Computed properties of NaCuHgGeSSe3 (P1)

NaCuHgGeSSe3 was modelled from Ag2HgSnSSe3 (Cm) by replacing Ag by Na, then replacing 50% of the Na by Cu in an ordered pattern, then replacing Sn by Ge.

Method
Structure relaxed by r2SCAN in our DFT code. Relaxed separately: the hybrid HSE06 (our DFT code) and PBEsol (our DFT code).

Computing times, on virtual CPUs of a shared AMD EPYC server
Method | k-points | One run
r2SCAN (our DFT code) | 5×5×4 | 2.7 min on 1 CPU
PBEsol (our DFT code) | 5×5×4 | 1.7 min on 1 CPU
MS2 (VASP) | 5×5×4 | not given
TASK (GPAW) | 5×5×4 | not given
PBEsol0 (our DFT code) | 3×3×2 | 1.9 min on 1 CPU
HSE06 (our DFT code) | 3×3×2 | 1.8 min on 1 CPU
One run is the wall time to compute the 8-atom cell from scratch, at fixed geometry with those k-points, plus any analysis of its bands, orbitals and charges, which differs between methods. Semilocal runs correct the energies, forces and stresses of PBEsol0 (our DFT code) and HSE06 (our DFT code) for a coarse k-mesh, and a single run's time leaves them out.

Spin-orbit coupling is left out of the properties listed below, though the crystal holds Hg. The formation energy's elemental references include the S8 molecule. The HSE06 k-mesh is coarse, which can put its gap about 0.05 eV off.

Properties
Property | Method and value
Band gap (eV) | r2SCAN gives 0.30, HSE06 gives 1.04, PBEsol gives 0.07
Formation energy (eV/atom) | r2SCAN gives −0.497, HSE06 gives −0.513, PBEsol gives −0.396
Volume per atom (Å³) | r2SCAN gives 24.82, HSE06 gives 25.06, PBEsol gives 24.37
Bulk modulus (GPa) | PBEsol gives 43

In r2SCAN the valence edge is mainly Se p and Cu d. The hybrid PBEsol0 in our DFT code disagrees on the band gap, giving 1.71 eV.

Stability
At 0 K, r2SCAN finds no imaginary vibration at the zone centre.

Structure
data_NaCuHgGeSSe3
_symmetry_space_group_name_H-M 'P1'
_symmetry_Int_Tables_number 1
_cell_length_a 5.851
_cell_length_b 5.91
_cell_length_c 7.015
_cell_angle_alpha 65.57
_cell_angle_beta 66.18
_cell_angle_gamma 89.26
loop_
_atom_site_label
_atom_site_fract_x
_atom_site_fract_y
_atom_site_fract_z
S1 0.8594 0.8195 0.2599
Se1 0.3792 0.4441 0.2218
Se2 0.6924 0.1369 0.7329
Se3 0.0965 0.6344 0.7347
Cu1 0.7706 0.7561 0.9991
Na1 0.2327 0.2151 0.0038
Ge1 0.0023 0.5185 0.4821
Hg1 0.4981 0.0223 0.4877